Relaxed structures: K2Mg2Si2O7

In K2Mg2Si2O7, every K atom was replaced by Na or Cs. Each began in the structure of K2Mg2Si2O7, and the atoms and the lattice relaxed within its symmetry.

K2Mg2Si2O7 (P-31m), relaxed in TM (VASP):
{"group": "P-31m", "cell": {"a": 5.074, "c": 6.592}, "sites": [["K", "2c", "1/3", "2/3", 0], ["Mg", "2d", "1/3", "2/3", 0.5], ["O", "1a", 0, 0, 0], ["O", "6k", 0, 0.3133, 0.3196], ["Si", "2e", 0, 0, 0.2589]]}

K2Mg2Si2O7 (P-31m), relaxed in LAK (VASP):
{"group": "P-31m", "cell": {"a": 5.084, "c": 6.605}, "sites": [["K", "2c", "1/3", "2/3", 0], ["Mg", "2d", "1/3", "2/3", 0.5], ["O", "1a", 0, 0, 0], ["O", "6k", 0, 0.3102, 0.3192], ["Si", "2e", 0, 0, 0.2568]]}

K2Mg2Si2O7 (P-31m), relaxed in B1WC (VASP):
{"group": "P-31m", "cell": {"a": 5.062, "c": 6.551}, "sites": [["K", "2c", "1/3", "2/3", 0], ["Mg", "2d", "1/3", "2/3", 0.5], ["O", "1a", 0, 0, 0], ["O", "6k", 0, 0.3118, 0.3193], ["Si", "2e", 0, 0, 0.2581]]}

Na2Mg2Si2O7 (P-31m), relaxed in HSE06 (our DFT code):
{"group": "P-31m", "cell": {"a": 5.001, "c": 6.426}, "sites": [["Mg", "2d", "1/3", "2/3", 0.5], ["Na", "2c", "1/3", "2/3", 0], ["O", "1a", 0, 0, 0], ["O", "6k", 0, 0.3167, 0.3123], ["Si", "2e", 0, 0, 0.2548]]}

Na2Mg2Si2O7 (P-31m), relaxed in TM (VASP):
{"group": "P-31m", "cell": {"a": 4.989, "c": 6.415}, "sites": [["Mg", "2d", "1/3", "2/3", 0.5], ["Na", "2c", "1/3", "2/3", 0], ["O", "1a", 0, 0, 0], ["O", "6k", 0, 0.3206, 0.3124], ["Si", "2e", 0, 0, 0.2563]]}

Na2Mg2Si2O7 (P-31m), relaxed in LAK (VASP):
{"group": "P-31m", "cell": {"a": 4.995, "c": 6.429}, "sites": [["Mg", "2d", "1/3", "2/3", 0.5], ["Na", "2c", "1/3", "2/3", 0], ["O", "1a", 0, 0, 0], ["O", "6k", 0, 0.3175, 0.3122], ["Si", "2e", 0, 0, 0.254]]}

Na2Mg2Si2O7 (P-31m), relaxed in B1WC (VASP):
{"group": "P-31m", "cell": {"a": 4.982, "c": 6.401}, "sites": [["Mg", "2d", "1/3", "2/3", 0.5], ["Na", "2c", "1/3", "2/3", 0], ["O", "1a", 0, 0, 0], ["O", "6k", 0, 0.3184, 0.3129], ["Si", "2e", 0, 0, 0.2557]]}

Cs2Mg2Si2O7 (P-31m), relaxed in HSE06 (our DFT code):
{"group": "P-31m", "cell": {"a": 5.343, "c": 6.776}, "sites": [["Cs", "2c", "1/3", "2/3", 0], ["Mg", "2d", "1/3", "2/3", 0.5], ["O", "1a", 0, 0, 0], ["O", "6k", 0, 0.2956, 0.3275], ["Si", "2e", 0, 0, 0.2619]]}

Cs2Mg2Si2O7 (P-31m), relaxed in TM (VASP):
{"group": "P-31m", "cell": {"a": 5.334, "c": 6.778}, "sites": [["Cs", "2c", "1/3", "2/3", 0], ["Mg", "2d", "1/3", "2/3", 0.5], ["O", "1a", 0, 0, 0], ["O", "6k", 0, 0.2988, 0.3293], ["Si", "2e", 0, 0, 0.2638]]}

Cs2Mg2Si2O7 (P-31m), relaxed in LAK (VASP):
{"group": "P-31m", "cell": {"a": 5.383, "c": 6.828}, "sites": [["Cs", "2c", "1/3", "2/3", 0], ["Mg", "2d", "1/3", "2/3", 0.5], ["O", "1a", 0, 0, 0], ["O", "6k", 0, 0.2942, 0.3288], ["Si", "2e", 0, 0, 0.263]]}

Cs2Mg2Si2O7 (P-31m), relaxed in B1WC (VASP):
{"group": "P-31m", "cell": {"a": 5.308, "c": 6.728}, "sites": [["Cs", "2c", "1/3", "2/3", 0], ["Mg", "2d", "1/3", "2/3", 0.5], ["O", "1a", 0, 0, 0], ["O", "6k", 0, 0.2979, 0.3282], ["Si", "2e", 0, 0, 0.2626]]}
